Relaxed structures from a DFT study of interstitial Ta in As2Se3 (P21/c)

They can include metastable forms and reference structures, such as a clean host or a free molecule. Learned potentials proposed many of the starting structures, and made any amorphous part.

A periodic cell (As48Se72Ta, net moment 1 μB), relaxed in r2SCAN+rVV10:
121
Lattice="0.1042 9.9959 12.0943 -0.1042 9.9959 -12.0943 -12.9675 9.9959 -0.0064" pbc="T T T"
Se -2.485 11.956 -10.64
Se -6.518 15.907 -10.234
As -11.455 18.022 -9.212
As -3.883 12.984 -8.916
Se -4.487 10.891 -7.878
Se -0.201 10.827 -7.84
Se -12.846 16.973 -7.489
Se -8.504 16.993 -7.496
Se -2.323 13.772 -7.237
Se -6.534 13.868 -7.215
As -5.988 11.791 -6.164
As -10.351 21.692 -6.166
As -1.702 11.734 -6.145
As -2.767 8.221 -5.874
As -11.456 18.205 -5.884
As -7.109 18.24 -5.899
Se -2.138 6.183 -4.79
Se -10.796 16.153 -4.847
Se -6.474 16.194 -4.817
Se -2.387 16.128 -4.731
Se -8.945 12.939 -4.588
Se -0.297 12.986 -4.572
Se -8.953 22.934 -4.577
Se -4.585 13.004 -4.547
Se -4.284 9.092 -4.165
Se -8.652 19.077 -4.2
Se -4.348 19.112 -4.155
Se -12.945 19.069 -4.137
As -4.843 6.976 -3.156
As -9.21 16.948 -3.209
As -0.667 16.872 -3.187
As -0.55 6.967 -3.114
As -4.921 17.001 -3.138
As -10.342 11.876 -2.89
As -5.998 11.956 -2.853
As -1.704 11.99 -2.838
As -10.347 21.942 -2.828
As -6.037 21.952 -2.849
Se -2.239 3.908 -1.927
Se -10.942 13.969 -1.86
Se -10.925 24.091 -1.893
Se -6.647 14.046 -1.835
Se -2.33 14.103 -1.84
Se -6.29 7.959 -1.445
Se -10.615 17.909 -1.447
Se -1.981 17.947 -1.435
Se -6.349 18.03 -1.407
Se -1.82 7.989 -1.302
Se -8.759 11.099 -1.227
Se -4.44 11.181 -1.168
Se -4.49 21.149 -1.167
Se -0.153 11.241 -1.147
Se -8.776 21.203 -1.136
As -3.751 3.202 -0.168
As -12.47 13.066 -0.175
As -12.46 23.33 -0.159
As -8.167 13.146 -0.143
As -3.83 13.238 -0.113
As -8.104 23.275 -0.133
As -0.728 6.226 0.047
As -4.902 6.74 0.143
As -9.103 16.756 0.051
As -9.267 26.717 0.136
As -0.597 16.719 0.17
As -4.935 16.775 0.15
Se -8.606 8.781 1.174
Se -4.239 8.8 1.192
Se -4.273 18.802 1.232
Se -12.45 19.093 1.216
Se -12.92 28.775 1.202
Se -8.769 18.76 1.34
Se -11.092 11.828 1.451
Se -6.741 11.952 1.464
Se -2.413 12.037 1.489
Se -6.692 22.06 1.46
Se -11.002 22.246 1.459
Se -10.579 15.416 1.598
Se -6.468 15.899 1.862
Se -2.135 15.883 1.878
Se -10.765 25.9 1.883
Se -2.021 5.899 2.046
Ta -12.417 16.849 2.248
As -7.037 8.026 2.853
As -2.761 8.142 2.945
As -6.995 17.979 2.934
As -2.685 18.004 2.884
As -10.852 18.823 2.915
As -12.452 12.911 3.168
As -8.169 12.938 3.191
As -3.84 13.039 3.208
As -12.466 23.08 3.216
As -8.025 23.116 3.218
Se -8.716 10.828 4.225
Se -4.431 10.912 4.186
Se -0.117 10.935 4.169
Se -8.535 20.991 4.215
Se -4.159 7.071 4.611
Se -8.384 16.995 4.642
Se -4.086 17.003 4.622
Se -0.064 6.766 4.716
Se -10.875 13.723 4.819
Se -6.621 13.779 4.866
Se -2.302 13.82 4.902
Se -10.872 23.781 4.893
As -5.938 11.742 5.924
As -1.622 11.741 5.885
As -10.187 21.709 5.871
As -11.455 18.078 6.061
As -6.983 18.23 6.238
As -2.72 8.204 6.255
Se -10.691 16.093 7.183
Se -6.306 16.175 7.266
Se -0.197 12.876 7.506
Se -4.524 12.957 7.517
Se 0.065 8.958 7.842
Se -8.569 19.041 7.889
As -9.162 16.916 8.868
As -1.594 11.774 9.181
Se -6.486 14.086 10.228
Se -10.563 17.918 10.606
Se -0.015 11.013 10.842

A periodic cell (As48Se72Ta, charge +2, net moment 3 μB), relaxed in r2SCAN+rVV10:
121
Lattice="0.1042 9.9959 12.0943 -0.1042 9.9959 -12.0943 -12.9675 9.9959 -0.0064" pbc="T T T"
Se -2.5 11.987 -10.638
Se -6.477 15.881 -10.236
As -11.397 17.998 -9.241
As -3.903 12.994 -8.912
Se -4.487 10.879 -7.909
Se -0.163 10.86 -7.947
Se -12.792 16.987 -7.503
Se -8.471 17.003 -7.521
Se -6.632 13.777 -7.234
Se -2.328 13.763 -7.238
As -10.327 21.714 -6.258
As -5.983 11.728 -6.178
As -1.677 11.686 -6.234
As -2.776 8.217 -5.918
As -11.378 18.219 -5.932
As -7.072 18.243 -5.946
Se -2.13 6.167 -4.862
Se -2.11 16.143 -4.853
Se -10.676 16.173 -4.882
Se -6.525 16.186 -4.831
Se -8.956 23 -4.66
Se -8.937 12.949 -4.598
Se -4.564 12.947 -4.589
Se -0.276 12.958 -4.638
Se -4.272 9.069 -4.188
Se -12.9 19.047 -4.209
Se -4.279 19.044 -4.194
Se -8.596 19.137 -4.231
As -9.069 16.987 -3.287
As -0.541 6.935 -3.214
As -4.854 6.953 -3.182
As -4.881 16.936 -3.193
As -0.549 16.929 -3.171
As -10.451 22.063 -3.016
As -10.326 11.937 -2.857
As -5.983 11.946 -2.865
As -1.594 11.899 -2.933
As -5.962 21.914 -2.882
Se -2.275 4.065 -1.856
Se -10.931 14.058 -1.876
Se -6.567 14.067 -1.87
Se -10.986 24.151 -1.909
Se -2.111 13.967 -1.836
Se -6.256 7.96 -1.455
Se -10.724 17.797 -1.461
Se -1.967 17.923 -1.451
Se -6.268 17.975 -1.475
Se -1.886 7.977 -1.442
Se -8.879 21.167 -1.341
Se -0.123 1.159 -1.178
Se -8.74 11.164 -1.201
Se -4.4 11.151 -1.209
Se -4.432 21.166 -1.179
Se -0.013 11.153 -0.991
As -12.434 13.21 -0.151
As -8.095 13.216 -0.16
As -3.738 13.187 -0.159
As -3.785 3.232 -0.133
As -8.135 23.225 -0.125
As -12.42 23.368 -0.137
Ta -10.808 19.964 -0.002
As -4.866 6.718 0.133
As -0.519 6.711 0.124
As -9.19 16.562 0.13
As -9.183 26.722 0.144
As -0.554 16.722 0.156
As -4.91 16.755 0.154
Se -8.637 18.786 0.986
Se -8.532 8.785 1.181
Se -4.22 8.776 1.18
Se -4.248 18.791 1.205
Se -12.875 28.768 1.193
Se -12.74 18.764 1.333
Se -11.029 11.985 1.44
Se -6.678 12.018 1.446
Se -6.766 21.963 1.443
Se -2.38 11.964 1.469
Se -10.893 22.132 1.454
Se -6.541 15.976 1.831
Se -1.978 5.935 1.875
Se -10.626 15.782 1.901
Se -2.084 15.875 1.867
Se -10.689 25.874 1.87
As -6.957 8.012 2.843
As -2.687 8.029 2.88
As -7.054 18.044 2.932
As -2.667 17.996 2.863
As -11.165 17.87 3.004
As -12.459 12.985 3.147
As -8.096 13.012 3.167
As -3.764 13.006 3.188
As -8.117 23.004 3.212
As -12.557 22.943 3.281
Se -0.057 10.795 4.232
Se -8.679 10.889 4.154
Se -4.362 10.9 4.194
Se -8.725 20.889 4.201
Se -4.052 6.975 4.59
Se -12.659 16.935 4.649
Se -8.374 16.982 4.634
Se -4.088 16.995 4.584
Se -10.902 13.772 4.829
Se -6.535 13.8 4.847
Se -2.115 13.752 4.826
Se -10.95 23.758 4.874
As -5.893 11.75 5.896
As -1.578 11.696 5.948
As -10.246 21.712 5.926
As -2.648 8.198 6.196
As -11.285 18.219 6.247
As -6.974 18.257 6.232
Se -6.323 16.18 7.236
Se -10.606 16.165 7.257
Se -0.18 12.935 7.524
Se -4.489 12.972 7.503
Se -12.827 19.052 7.929
Se -8.489 19.083 7.946
As -9.051 16.956 8.94
As -1.59 11.931 9.256
Se -6.569 14.01 10.221
Se -10.484 17.952 10.647

A periodic cell (As48Se72Ta, charge +4, net moment 1 μB), relaxed in r2SCAN+rVV10:
121
Lattice="0.1042 9.9959 12.0943 -0.1042 9.9959 -12.0943 -12.9675 9.9959 -0.0064" pbc="T T T"
Se -2.504 12.026 -10.639
Se -6.516 15.919 -10.24
As -11.413 18.012 -9.252
As -3.913 13.02 -8.918
Se -4.501 10.912 -7.888
Se -0.174 10.883 -7.949
Se -8.504 17.06 -7.556
Se -12.778 16.997 -7.499
Se -6.63 13.829 -7.242
Se -2.346 13.793 -7.238
As -1.706 11.706 -6.255
As -10.344 21.76 -6.279
As -5.99 11.792 -6.16
As -7.094 18.31 -6.011
As -2.86 8.305 -5.897
As -11.363 18.244 -5.948
Se -2.222 6.208 -4.912
Se -10.629 16.202 -4.897
Se -2.165 16.163 -4.837
Se -6.657 16.253 -4.798
Se -8.966 13.023 -4.599
Se -4.555 13.016 -4.579
Se -0.315 12.979 -4.637
Se -12.945 19.057 -4.26
Se -8.592 19.216 -4.284
Se -4.332 19.084 -4.217
Se -4.259 9.115 -4.122
As -8.965 17.029 -3.372
As -0.614 6.95 -3.26
As -0.564 16.941 -3.193
As -4.937 17 -3.19
As -4.829 6.98 -3.104
As -10.517 22.132 -3.066
As -1.657 11.937 -2.936
As -6.004 12.037 -2.864
As -5.976 21.943 -2.866
As -10.353 12.04 -2.842
Se -6.549 14.156 -1.85
Se -10.998 24.194 -1.917
Se -2.291 4.116 -1.845
Se -2.059 13.99 -1.784
Se -10.959 14.151 -1.849
Se -10.834 17.955 -1.575
Se -1.907 8.023 -1.468
Se -1.961 17.943 -1.464
Se -6.271 7.997 -1.429
Se -6.245 18.053 -1.43
Se -8.937 21.206 -1.378
Se -0.128 1.21 -1.167
Se -4.431 11.195 -1.215
Se -8.751 11.273 -1.191
Se -4.436 21.211 -1.17
Se -12.951 21.158 -1.127
As -12.462 23.325 -0.196
As -3.799 3.277 -0.125
As -3.748 13.202 -0.133
As -12.454 13.262 -0.136
As -8.102 13.313 -0.147
As -8.173 23.25 -0.113
As -0.53 6.772 0.11
As -0.54 16.74 0.126
As -4.815 16.797 0.11
Ta -10.679 19.894 0.066
As -9.21 26.765 0.121
As -4.886 6.751 0.154
As -9.345 16.937 0.169
Se -8.568 8.833 1.148
Se -4.234 8.814 1.184
Se -4.117 18.827 1.189
Se -0.005 18.783 1.236
Se -12.765 18.841 1.323
Se -8.773 19.028 1.303
Se -11.038 12.036 1.443
Se -6.7 12.08 1.444
Se -6.789 21.997 1.442
Se -10.938 22.089 1.441
Se -2.407 11.946 1.471
Se -2.075 15.825 1.827
Se -6.4 15.994 1.825
Se -10.713 25.899 1.841
Se -1.972 5.983 1.866
Se -10.69 15.874 1.866
As -6.988 8.066 2.804
As -2.56 17.958 2.823
As -2.714 8.065 2.885
As -12.489 13.013 3.14
As -11.26 17.884 3.078
As -3.78 12.994 3.193
As -8.101 13.069 3.18
As -8.133 23.03 3.231
As -6.29 17.864 3.285
As -12.643 22.948 3.301
Se -8.696 10.939 4.137
Se -4.368 10.902 4.22
Se -0.099 10.798 4.272
Se -8.707 20.925 4.259
Se -4.158 16.9 4.53
Se -4.082 6.992 4.584
Se -8.094 17.032 4.642
Se -12.749 16.934 4.678
Se -10.939 13.817 4.821
Se -2.083 13.758 4.793
Se -11 23.785 4.843
Se -6.541 13.822 4.879
As -5.904 11.766 5.91
As -10.271 21.765 5.937
As -1.6 11.723 5.993
As -2.684 8.214 6.195
As -11.339 18.256 6.239
As -6.922 18.348 6.37
Se -10.608 16.205 7.215
Se -6.296 16.239 7.309
Se -8.874 13.052 7.428
Se -4.512 13.004 7.516
Se -0.201 12.989 7.538
Se -12.856 19.079 7.936
Se -8.545 19.138 7.962
As -9.1 17.002 8.934
As -1.604 11.98 9.276
Se -6.612 14.031 10.231
Se -10.532 17.997 10.64

A periodic cell (As24Se36Ta, charge +3), relaxed in r2SCAN+rVV10 with forces of up to 0.12 eV/Å left:
61
Lattice="0 9.9959 0 0.1042 0 12.0943 12.9675 0 0.0064" pbc="T T T"
As 12.38 6.603 0.08
As 3.758 6.898 0.13
As 8.076 6.678 0.152
Ta 2.325 9.812 0.491
Se 4.68 9.048 1
Se 8.709 8.74 1.179
Se 0.055 8.825 1.254
Se 10.586 1.915 1.539
Se 6.198 2.013 1.496
Se 2.03 2.132 1.511
Se 6.399 5.929 1.805
Se 10.944 5.901 1.87
Se 2.406 5.966 1.908
As 1.792 8.104 2.763
As 10.239 8.005 2.884
As 6.091 7.989 2.97
As 9.172 2.979 3.23
As 0.378 2.977 3.291
As 4.832 3.037 3.277
Se 12.92 0.811 4.226
Se 8.561 0.88 4.249
Se 4.259 0.934 4.302
Se 8.879 6.931 4.595
Se 4.553 7.121 4.585
Se 0.417 7.212 4.627
Se 10.785 3.728 4.879
Se 6.439 3.826 4.901
Se 1.974 3.851 4.874
As 11.371 1.633 5.917
As 2.672 1.81 5.932
As 7.069 1.778 5.961
As 10.316 8.19 6.149
As 5.996 8.371 6.17
As 1.801 8.364 6.268
Se 11.108 6.153 7.137
Se 2.507 6.282 7.236
Se 6.377 6.255 7.302
Se 12.774 2.893 7.517
Se 4.057 3.033 7.56
Se 8.515 2.952 7.576
Se 8.817 8.975 7.893
Se 4.545 9.267 7.912
Se 0.176 9.111 7.95
As 4.171 7.065 8.795
As 8.19 6.873 8.872
As 12.584 6.943 8.87
As 11.51 1.745 9.237
As 2.492 2.136 9.173
As 7.133 1.88 9.263
Se 2.003 4.237 10.234
Se 6.39 3.952 10.293
Se 11.135 3.893 10.36
Se 11.093 7.837 10.59
Se 6.889 7.952 10.601
Se 2.314 8.033 10.693
Se 8.715 1.138 10.928
Se 4.07 1.157 10.854
Se 0.142 1.136 11.065
As 0.425 3.408 11.879
As 4.876 3.212 12.018
As 9.389 3.152 12.001

A periodic cell (As24Se36Ta, charge +1), relaxed in r2SCAN+rVV10:
61
Lattice="0 9.9959 0 0.1042 0 12.0943 12.9675 0 0.0064" pbc="T T T"
As 3.722 6.239 0.145
As 8.361 6.679 0.114
As 12.547 6.755 0.075
Se 12.892 8.954 0.968
Se 8.915 8.794 1.128
Se 1.729 1.981 1.472
Se 10.411 2.031 1.495
Se 6.156 2.175 1.502
Se 1.945 5.494 1.532
Se 4.816 9.062 1.454
Se 6.86 5.814 1.797
Se 11.048 5.897 1.807
Ta 3.33 7.362 2.476
As 1.528 9.159 2.727
As 10.513 8.035 2.791
As 6.427 7.945 2.857
As 0.305 3.002 3.204
As 8.973 3.023 3.201
As 4.687 3.071 3.208
Se 8.427 0.914 4.247
Se 1.103 7.27 4.239
Se 4.119 0.979 4.288
Se 12.654 0.958 4.345
Se 4.825 6.844 4.397
Se 9.049 7.019 4.495
Se 1.881 3.864 4.844
Se 6.253 3.834 4.893
Se 10.499 3.91 4.857
As 6.883 1.779 5.934
As 2.582 1.852 5.948
As 11.149 1.907 5.977
As 10.401 8.228 6.105
As 2.089 8.381 6.253
As 6.42 8.413 6.498
Se 2.622 6.228 7.144
Se 11.09 6.2 7.12
Se 6.806 6.137 7.192
Se 12.624 3.065 7.547
Se 4.009 2.959 7.589
Se 8.267 2.993 7.563
Se 8.691 9.027 7.797
Se 0.322 9.073 7.769
Se 4.797 9.061 8.132
As 12.712 6.949 8.777
As 8.358 6.839 8.918
As 4.124 6.866 8.966
As 11.202 2.023 9.213
As 2.605 1.824 9.253
As 6.886 1.929 9.276
Se 2.026 3.957 10.192
Se 6.272 4.039 10.244
Se 10.623 4.104 10.273
Se 11.257 7.939 10.453
Se 6.95 7.823 10.636
Se 2.703 7.814 10.679
Se 12.744 1.157 10.838
Se 8.472 1.163 10.934
Se 4.156 1.069 10.961
As 0.469 3.184 11.888
As 4.756 3.182 11.953
As 9.108 3.225 11.967

A periodic cell (As24Se36Ta, charge +1), relaxed in r2SCAN+rVV10 with forces of up to 0.17 eV/Å left:
61
Lattice="0 9.9959 0 0.1042 0 12.0943 12.9675 0 0.0064" pbc="T T T"
As 3.94 6.776 0.208
As 7.998 6.809 0.212
Se 8.703 8.843 1.242
Se 0.426 9.135 1.321
Se 1.991 2.095 1.381
Se 6.315 2.109 1.437
Se 10.605 2.062 1.435
Se 4.135 8.886 1.426
Se 2.615 5.528 1.835
Se 6.435 6.011 1.927
Se 11.045 6.078 2.035
Ta 0.565 6.846 2.159
As 5.977 8.12 3.014
As 10.171 8.101 3.014
As 2.085 8.854 2.957
As 0.535 3.011 3.109
As 9.232 3.141 3.146
As 4.929 3.087 3.197
Se 12.797 0.909 4.123
Se 8.58 1.021 4.131
Se 4.474 0.957 4.205
Se 8.626 7.124 4.629
Se 12.932 6.811 4.688
Se 4.587 7.092 4.698
Se 2.096 3.726 4.808
Se 10.785 3.883 4.827
Se 6.469 3.914 4.874
As 2.779 1.675 5.83
As 11.348 1.791 5.849
As 7.111 1.845 5.889
As 1.53 8.122 6.064
As 10.074 8.241 6.291
As 5.932 8.304 6.364
Se 2.308 6.1 7.156
Se 10.423 6.136 7.359
Se 6.512 6.204 7.39
Se 4.134 2.866 7.466
Se 12.818 2.889 7.466
Se 8.528 3.024 7.51
Se 12.972 8.884 7.804
Se 4.29 9.043 8.008
Se 8.632 9.145 8.045
As 12.381 6.71 8.681
As 3.797 6.841 8.866
As 8.085 7.015 9.05
As 11.394 1.835 9.149
As 2.783 1.79 9.195
As 7.111 1.993 9.21
Se 2.112 3.922 10.091
Se 10.892 3.974 10.146
Se 6.483 4.098 10.207
Se 12.941 1.046 10.831
Se 11.551 7.564 10.785
Se 2.346 7.844 10.77
Se 6.633 8.053 10.8
Se 4.403 1.154 10.882
Se 8.645 1.217 10.916
As 0.424 6.276 11.602
As 0.611 3.144 11.829
As 4.961 3.239 11.916
As 9.351 3.277 11.9

A periodic cell (As24Se36Ta, charge -1), relaxed in r2SCAN+rVV10 with forces of up to 0.12 eV/Å left:
61
Lattice="0 9.9959 0 0.1042 0 12.0943 12.9675 0 0.0064" pbc="T T T"
As 3.768 6.77 0.137
As 12.314 6.754 0.13
As 8.044 6.794 0.159
Se 4.346 8.828 1.182
Se 12.934 8.805 1.204
Se 8.696 8.807 1.28
Se 1.902 1.956 1.452
Se 6.298 1.961 1.483
Se 10.596 2.064 1.462
Se 6.383 5.889 1.739
Se 2.197 5.929 1.831
Se 10.824 5.859 1.804
As 5.897 7.971 2.845
As 1.597 8.051 2.821
As 10.145 7.891 3.03
As 9.261 3.221 3.148
As 4.864 2.975 3.18
As 0.522 3.062 3.157
Se 4.266 0.863 4.219
Se 12.81 0.976 4.169
Se 8.775 1.095 4.231
Se 8.534 6.728 4.412
Se 4.486 7.009 4.584
Se 0.232 7.06 4.594
Se 10.906 4.092 4.679
Se 2.125 3.797 4.824
Se 6.349 3.823 4.838
As 11.322 1.982 5.831
As 2.726 1.732 5.89
As 7.159 1.775 5.908
As 10.734 9.169 6.145
As 1.679 8.22 6.189
As 5.907 8.281 6.16
Ta 9.217 7.322 6.755
Se 2.282 6.159 7.247
Se 6.73 6.171 7.22
Se 11.076 5.874 7.326
Se 4.147 2.934 7.493
Se 12.915 2.894 7.507
Se 8.418 3.144 7.515
Se 8.888 9.674 7.63
Se 0.137 9.026 7.935
Se 4.468 9.049 7.926
As 3.854 6.93 8.934
As 12.621 6.934 8.982
As 8.26 6.569 9.073
As 2.756 1.921 9.229
As 7.094 2.019 9.246
As 11.408 1.996 9.189
Se 10.864 4.116 10.249
Se 2.199 4.032 10.251
Se 6.433 4.075 10.327
Se 6.942 8.018 10.531
Se 11.064 7.945 10.552
Se 2.453 7.972 10.607
Se 4.325 1.089 10.876
Se 8.68 1.223 10.886
Se 12.934 1.159 10.878
As 0.636 3.193 11.943
As 9.34 3.283 11.94
As 4.942 3.119 11.984

A periodic cell (As24Se36Ta, charge -1), relaxed in r2SCAN+rVV10 with forces of up to 0.11 eV/Å left:
61
Lattice="0 9.9959 0 0.1042 0 12.0943 12.9675 0 0.0064" pbc="T T T"
As 8.013 6.79 0.081
As 2.804 6.71 0.236
Se 3.946 8.697 1.233
Se 8.773 8.787 1.174
Se 0.324 9.174 1.307
Se 2.029 2.132 1.414
Se 6.288 1.983 1.456
Se 10.645 2.054 1.497
Se 6.454 5.905 1.713
Se 11.096 5.917 1.905
Ta 0.75 6.826 2.052
Se 2.694 5.386 2.421
As 5.802 7.971 2.743
As 10.313 8.105 2.88
As 2.052 8.965 2.869
As 4.894 2.932 3.239
As 0.668 3.061 3.213
As 9.191 3.064 3.19
Se 8.61 0.946 4.198
Se 12.846 0.949 4.218
Se 4.512 0.809 4.32
Se 8.878 7.038 4.513
Se 12.951 6.819 4.59
Se 4.625 6.97 4.583
Se 2.279 3.62 4.915
Se 6.451 3.838 4.877
Se 10.693 3.899 4.881
As 7.118 1.799 5.942
As 11.392 1.839 5.914
As 1.537 8.108 5.947
As 2.869 1.547 5.982
As 6.092 8.244 6.116
As 10.357 8.161 6.185
Se 2.269 6.172 7.144
Se 6.687 6.217 7.251
Se 10.822 6.165 7.395
Se 4.185 2.911 7.54
Se 12.846 2.971 7.516
Se 8.511 3.019 7.556
Se 4.497 9.141 7.706
Se 13.002 9.115 7.652
Se 8.807 9.147 7.848
As 3.745 7.132 8.852
As 8.231 7.064 8.911
As 12.594 7.082 8.877
As 11.464 1.854 9.191
As 2.773 1.907 9.259
As 7.107 1.967 9.256
Se 10.846 3.973 10.164
Se 2.218 4.082 10.19
Se 6.507 4.074 10.258
Se 2.267 8.304 10.267
Se 6.722 8.019 10.617
Se 11.337 8.106 10.705
Se 4.336 1.162 10.946
Se 8.663 1.169 10.934
Se 13.007 1.177 10.908
As 9.362 3.225 11.933
As 0.69 3.273 11.905
As 4.97 3.241 11.971
As 12.456 6.315 11.965

A periodic cell (As24Se36Ta, charge -3), relaxed in r2SCAN+rVV10 with forces of up to 0.11 eV/Å left:
61
Lattice="0 9.9959 0 0.1042 0 12.0943 12.9675 0 0.0064" pbc="T T T"
As 3.889 6.36 0.096
As 8.282 6.68 0.263
Ta 1.414 7.452 0.356
Se 4.444 8.471 1.124
Se 12.714 9.098 1.283
Se 8.784 8.728 1.372
Se 6.303 1.916 1.532
Se 1.964 1.996 1.48
Se 10.661 2.105 1.489
Se 2.247 5.477 1.602
Se 10.732 5.661 1.999
Se 6.78 5.771 1.969
As 1.492 8.57 2.759
As 6.067 7.883 2.86
As 10.255 7.718 3.062
As 4.914 3.009 3.223
As 0.565 3.126 3.186
As 9.384 3.324 3.193
Se 4.252 0.919 4.207
Se 8.811 1.037 4.252
Se 12.994 1.046 4.314
Se 0.412 7.039 4.381
Se 4.603 6.973 4.596
Se 10.994 3.998 4.813
Se 8.719 6.931 4.8
Se 6.453 3.754 4.926
Se 2.168 3.896 4.865
As 7.199 1.675 5.894
As 2.732 1.806 5.909
As 11.458 1.882 5.968
As 1.569 8.378 6.042
As 6.043 8.143 6.211
As 10.347 8.161 6.29
Se 2.17 6.375 7.307
Se 12.819 9.436 7.328
Se 11.054 6.159 7.405
Se 4.197 2.979 7.513
Se 6.486 6.161 7.457
Se 8.505 2.925 7.564
Se 12.835 3.102 7.605
Se 4.458 9.226 7.78
Se 8.77 9.044 7.961
As 8.249 6.933 9
As 3.625 7.319 9
As 12.613 7.177 9.055
As 2.818 1.894 9.216
As 11.461 1.866 9.174
As 7.097 1.888 9.27
Se 10.634 3.927 10.126
Se 2.303 4.014 10.231
Se 6.502 3.997 10.281
Se 2.044 8.661 10.297
Se 11.031 8.091 10.635
Se 6.877 7.874 10.753
Se 4.37 1.074 10.916
Se 12.963 1.209 10.905
Se 8.602 1.068 10.992
As 12.377 6.251 11.49
As 0.739 3.251 11.946
As 4.992 3.115 12.001
As 9.281 3.167 11.955

A periodic cell (As48Se72Ta, net moment 1 μB), relaxed in r2SCAN+rVV10:
121
Lattice="0.1042 9.9959 12.0943 -0.1042 9.9959 -12.0943 -12.9675 9.9959 -0.0064" pbc="T T T"
As -9.11 16.942 -11.912
Se -2.467 12.024 -10.636
Se -6.46 16.091 -10.287
As -11.332 18.062 -9.286
As -3.912 13.017 -8.915
Se -4.473 10.931 -7.854
Se -0.204 10.936 -7.93
Se -12.74 17.032 -7.568
Se -8.421 17.118 -7.532
Se -6.692 13.873 -7.351
Se -2.337 13.841 -7.262
As -6.059 11.84 -6.226
As -1.74 11.774 -6.214
As -10.426 21.753 -6.23
As -2.701 8.298 -5.967
As -11.358 18.259 -5.951
As -7.05 18.313 -5.896
Se -2.145 6.245 -4.869
Se -10.723 16.191 -4.923
Se -6.397 16.234 -4.904
Se -2.002 16.165 -4.892
Se -0.35 12.98 -4.58
Se -8.972 13.061 -4.637
Se -4.694 13.094 -4.619
Se -9.056 22.899 -4.514
Se -4.192 9.272 -4.288
Se -4.135 19.092 -4.254
Se -12.88 19.085 -4.225
Se -8.595 19.094 -4.18
As -4.784 16.991 -3.259
As -0.507 6.967 -3.238
As -4.822 7.206 -3.226
As -9.168 16.952 -3.231
As -0.441 16.979 -3.225
As -6.08 21.507 -2.997
As -10.348 12.021 -2.898
As -1.838 11.997 -2.886
As -6.085 12.076 -2.875
As -10.62 21.903 -2.934
Se -11.295 24.017 -1.963
Se -2.318 4.093 -1.88
Se -10.969 14.13 -1.904
Se -2.349 14.141 -1.899
Se -6.681 14.191 -1.882
Se -1.875 7.975 -1.483
Se -6.19 8.278 -1.489
Se -10.612 17.899 -1.498
Se -6.185 17.985 -1.514
Se -1.873 17.979 -1.508
As -8.497 24.641 -1.437
Se -0.115 1.216 -1.2
Se -0.343 11.134 -1.172
Se -8.775 11.266 -1.215
Se -4.524 11.295 -1.181
Se -9.113 21.174 -1.146
Se -4.654 21.255 -1.073
Ta -7.142 22.583 -0.848
As -12.455 13.279 -0.164
As -8.178 13.336 -0.152
As -3.86 13.357 -0.15
As -3.737 3.366 -0.071
As -12.678 23.192 -0.127
As -0.481 6.757 0.122
As -4.839 6.947 0.098
As -9.15 16.757 0.087
As -4.801 16.759 0.093
As -0.479 16.76 0.104
Se -8.506 18.834 1.109
Se -4.131 18.809 1.137
Se -12.818 28.814 1.142
Se -4.126 8.958 1.21
Se -12.802 18.808 1.17
Se -8.466 9.057 1.268
Se -11.065 12.061 1.444
Se -11.169 22.08 1.439
Se -2.488 12.118 1.472
Se -6.759 12.162 1.463
Se -6.602 21.922 1.519
Se -2.034 5.942 1.819
Se -10.619 15.915 1.846
Se -6.325 15.949 1.821
Se -1.984 15.916 1.835
Se -10.556 25.964 1.806
As -2.579 8.063 2.838
As -11.212 18.035 2.831
As -2.573 18.039 2.817
As -6.905 18.089 2.766
As -6.892 8.196 2.879
As -8.149 23.065 3.048
As -12.494 13.065 3.172
As -8.198 13.129 3.196
As -3.893 13.114 3.212
As -12.55 23.062 3.194
Se -8.793 10.983 4.14
Se -4.473 10.969 4.144
Se -8.76 20.966 4.092
Se -0.174 10.94 4.18
Se -8.29 17.101 4.52
Se -4.013 17.066 4.543
Se -3.996 7.051 4.553
Se -12.599 17.012 4.559
Se -10.923 23.843 4.806
Se -10.941 13.846 4.874
Se -2.323 13.847 4.904
Se -6.645 13.865 4.908
As -10.236 21.799 5.845
As -6.01 11.766 5.869
As -1.69 11.762 5.898
As -2.54 8.219 6.137
As -6.917 18.401 6.087
As -11.195 18.247 6.157
Se -10.469 16.241 7.25
Se -6.28 16.373 7.201
Se -0.255 12.96 7.496
Se -4.74 12.951 7.575
Se -8.455 19.319 7.75
Se -12.722 19.094 7.868
As -8.87 17.18 8.85
As -1.609 11.962 9.242
Se -6.008 14.719 10.396
Se -10.347 18.033 10.61

A periodic cell (As24Se36Ta, net moment 1 μB), relaxed in r2SCAN+rVV10 with forces of up to 0.16 eV/Å left:
61
Lattice="0 9.9959 0 0.1042 0 12.0943 12.9675 0 0.0064" pbc="T T T"
As 8.112 6.787 0.123
As 12.587 6.816 0.075
As 3.694 6.802 0.159
Se 8.796 8.825 1.17
Se 0.127 8.885 1.182
Se 4.393 8.875 1.155
Se 10.567 1.948 1.514
Se 1.933 2.05 1.529
Se 6.209 2.083 1.495
Se 11.049 5.915 1.756
Se 6.584 5.952 1.82
Se 2.179 5.962 1.893
As 10.493 8.023 2.739
As 5.957 8.082 2.785
As 1.703 8.11 2.859
As 9.174 2.995 3.219
As 0.507 3.089 3.209
As 4.826 3.116 3.21
Se 8.524 0.907 4.243
Se 12.916 0.961 4.207
Se 4.283 1.022 4.265
Se 4.519 6.802 4.407
Se 9.214 6.849 4.436
Se 0.403 7.176 4.685
Se 6.454 3.875 4.843
Se 10.717 3.783 4.912
Se 2.058 3.904 4.87
As 6.467 7.889 5.749
As 11.393 1.726 5.939
As 7.009 1.827 5.943
As 2.753 1.881 5.969
As 10.391 8.153 6.094
As 1.723 8.696 6.077
Ta 4.173 7.804 6.915
Se 6.304 6.056 7.306
Se 11.028 6.183 7.257
Se 2.351 5.977 7.405
Se 8.472 3 7.544
Se 12.77 2.962 7.557
Se 4.116 3.142 7.574
Se 8.508 8.946 7.592
Se 0.24 9.151 7.904
Se 4.468 9.834 7.967
As 8.063 6.951 8.851
As 12.653 6.984 8.868
As 3.809 6.61 9.177
As 11.374 1.927 9.268
As 7.045 2.036 9.272
As 2.725 2.064 9.29
Se 10.807 4.042 10.284
Se 6.543 4.153 10.313
Se 2.042 4.131 10.376
Se 11.181 7.945 10.567
Se 6.792 8.002 10.602
Se 2.443 8.006 10.655
Se 12.933 1.127 10.932
Se 8.595 1.162 10.915
Se 4.313 1.312 10.958
As 0.569 3.174 12.018
As 9.29 3.183 11.993
As 4.944 3.355 11.999
